Relaxed structures: LaAlWO6

In LaAlWO6, every Al atom was replaced by Sc, Ga or In. Each began in the structure of LaAlWO6, and the atoms and the lattice relaxed within its symmetry.

LaAlWO6 (P312), relaxed in GAM (VASP):
{"group": "P312", "cell": {"a": 5.118, "c": 5.214}, "sites": [["Al", "1d", "1/3", "2/3", 0.5], ["La", "1a", 0, 0, 0], ["O", "6l", 0.0013, 0.3792, 0.7046], ["W", "1f", "2/3", "1/3", 0.5]]}

LaScWO6 (P312), relaxed in PBEsol (VASP):
{"group": "P312", "cell": {"a": 5.3, "c": 5.078}, "sites": [["La", "1a", 0, 0, 0], ["O", "6l", 0.3777, 0.0224, 0.7141], ["Sc", "1d", "1/3", "2/3", 0.5], ["W", "1f", "2/3", "1/3", 0.5]]}

LaScWO6 (P312), relaxed in r2SCAN (VASP):
{"group": "P312", "cell": {"a": 5.328, "c": 5.107}, "sites": [["La", "1a", 0, 0, 0], ["O", "6l", 0.3795, 0.0235, 0.7129], ["Sc", "1d", "1/3", "2/3", 0.5], ["W", "1f", "2/3", "1/3", 0.5]]}

LaScWO6 (P312), relaxed in GAM (VASP):
{"group": "P312", "cell": {"a": 5.366, "c": 5.154}, "sites": [["La", "1a", 0, 0, 0], ["O", "6l", 0.3798, 0.0245, 0.7111], ["Sc", "1d", "1/3", "2/3", 0.5], ["W", "1f", "2/3", "1/3", 0.5]]}

LaGaWO6 (P312), relaxed in PBEsol (VASP):
{"group": "P312", "cell": {"a": 5.159, "c": 5.136}, "sites": [["Ga", "1d", "1/3", "2/3", 0.5], ["La", "1a", 0, 0, 0], ["O", "6l", 0.3785, 0.0082, 0.7121], ["W", "1f", "2/3", "1/3", 0.5]]}

LaGaWO6 (P312), relaxed in r2SCAN (VASP):
{"group": "P312", "cell": {"a": 5.17, "c": 5.17}, "sites": [["Ga", "1d", "1/3", "2/3", 0.5], ["La", "1a", 0, 0, 0], ["O", "6l", 0.3798, 0.0079, 0.7103], ["W", "1f", "2/3", "1/3", 0.5]]}

LaGaWO6 (P312), relaxed in GAM (VASP):
{"group": "P312", "cell": {"a": 5.24, "c": 5.198}, "sites": [["Ga", "1d", "1/3", "2/3", 0.5], ["La", "1a", 0, 0, 0], ["O", "6l", 0.3809, 0.0118, 0.7095], ["W", "1f", "2/3", "1/3", 0.5]]}

LaInWO6 (P312), relaxed in PBEsol (VASP):
{"group": "P312", "cell": {"a": 5.396, "c": 5.057}, "sites": [["In", "1d", "1/3", "2/3", 0.5], ["La", "1a", 0, 0, 0], ["O", "6l", 0.3808, 0.0314, 0.7185], ["W", "1f", "2/3", "1/3", 0.5]]}

LaInWO6 (P312), relaxed in r2SCAN (VASP):
{"group": "P312", "cell": {"a": 5.414, "c": 5.084}, "sites": [["In", "1d", "1/3", "2/3", 0.5], ["La", "1a", 0, 0, 0], ["O", "6l", 0.382, 0.0312, 0.7166], ["W", "1f", "2/3", "1/3", 0.5]]}

LaInWO6 (P312), relaxed in GAM (VASP):
{"group": "P312", "cell": {"a": 5.467, "c": 5.13}, "sites": [["In", "1d", "1/3", "2/3", 0.5], ["La", "1a", 0, 0, 0], ["O", "6l", 0.3826, 0.0331, 0.7149], ["W", "1f", "2/3", "1/3", 0.5]]}

LaScWO6 (P312), held on the lattice of LaAlWO6, relaxed in HSE06 (VASP):
{"group": "P312", "cell": {"a": 5.06, "c": 5.184}, "sites": [["La", "1a", 0, 0, 0], ["O", "6l", 0.3751, 0.02, 0.7144], ["Sc", "1d", "1/3", "2/3", 0.5], ["W", "1f", "2/3", "1/3", 0.5]]}

LaScWO6 (P312), held on the lattice of LaAlWO6, relaxed in PBEsol (VASP):
{"group": "P312", "cell": {"a": 5.064, "c": 5.149}, "sites": [["La", "1a", 0, 0, 0], ["O", "6l", 0.3739, 0.0182, 0.7172], ["Sc", "1d", "1/3", "2/3", 0.5], ["W", "1f", "2/3", "1/3", 0.5]]}

LaScWO6 (P312), held on the lattice of LaAlWO6, relaxed in r2SCAN (VASP):
{"group": "P312", "cell": {"a": 5.071, "c": 5.181}, "sites": [["La", "1a", 0, 0, 0], ["O", "6l", 0.375, 0.019, 0.7161], ["Sc", "1d", "1/3", "2/3", 0.5], ["W", "1f", "2/3", "1/3", 0.5]]}

LaScWO6 (P312), held on the lattice of LaAlWO6, relaxed in GAM (VASP):
{"group": "P312", "cell": {"a": 5.118, "c": 5.214}, "sites": [["La", "1a", 0, 0, 0], ["O", "6l", 0.3754, 0.0205, 0.714], ["Sc", "1d", "1/3", "2/3", 0.5], ["W", "1f", "2/3", "1/3", 0.5]]}
